Relaxed structures: GaSb

One point defect at a time was put into GaSb: Ga vacancy; Ga-on-Sb antisite; Sb interstitial. The perfect cell has 32 atoms. Its lattice was held, and the atoms relaxed.

A neutral Ga vacancy in GaSb (F-43m), 32-atom cell, spin-polarized, relaxed in PBE (VASP):
{"group": "I-43m", "cell": {"a": 12.43}, "sites": [["Ga", "6b", 0, 0, 0.5], ["Ga", "24g", 0.0053, 0.2449, 0.7551], ["Sb", "8c", 0.109, 0.109, 0.891], ["Sb", "24g", 0.126, 0.126, 0.3732]]}

A neutral Ga-on-Sb antisite in GaSb (F-43m), 32-atom cell, relaxed in PBE (VASP):
{"group": "I-43m", "cell": {"a": 12.43}, "sites": [["Ga", "2a", 0, 0, 0], ["Ga", "8c", 0.1156, 0.1156, 0.1156], ["Ga", "24g", 0.1257, 0.1257, 0.6258], ["Sb", "6b", 0, 0, 0.5], ["Sb", "24g", 0.0021, 0.2483, 0.2483]]}

A neutral Sb interstitial in GaSb (F-43m), 32-atom cell, relaxed in PBE (VASP):
33
Lattice="-6.2149 6.2149 -6.2149 6.2149 6.2149 -6.2149 -6.2149 -6.2149 -6.2149" pbc="T T T"
Ga -3.146 6.266 -15.512
Sb -4.692 4.599 -14.105
Ga -3.05 3.146 -12.558
Ga -3.042 9.349 -12.494
Ga -9.266 3.018 -12.431
Ga -6.125 6.158 -12.431
Ga -0.104 6.197 -12.423
Sb -4.751 1.643 -11.131
Sb -10.896 1.491 -10.952
Sb -4.599 7.789 -10.952
Sb -7.8 -1.449 -10.876
Sb -1.688 -1.419 -10.917
Sb -1.658 4.693 -10.876
Ga -0.006 9.328 -9.63
Ga -6.262 3.154 -9.48
Ga 0.049 3.165 -9.504
Ga -3.159 6.253 -9.297
Ga 3.067 6.255 -9.315
Sb -4.009 0.901 -8.476
Ga -1.865 -1.243 -8.092
Sb -1.491 7.799 -7.89
Sb -7.742 1.585 -7.839
Sb -4.693 4.634 -7.839
Sb 1.557 4.621 -7.838
Sb -4.89 -1.787 -7.67
Sb -1.32 1.782 -7.67
Ga -6.242 6.15 -6.279
Ga -0.038 6.157 -6.343
Ga -3.09 3.211 -6.208
Sb -4.609 1.502 -4.785
Sb -1.631 -1.477 -4.697
Ga -0.058 3.059 -3.289
Sb -1.514 1.551 -1.623
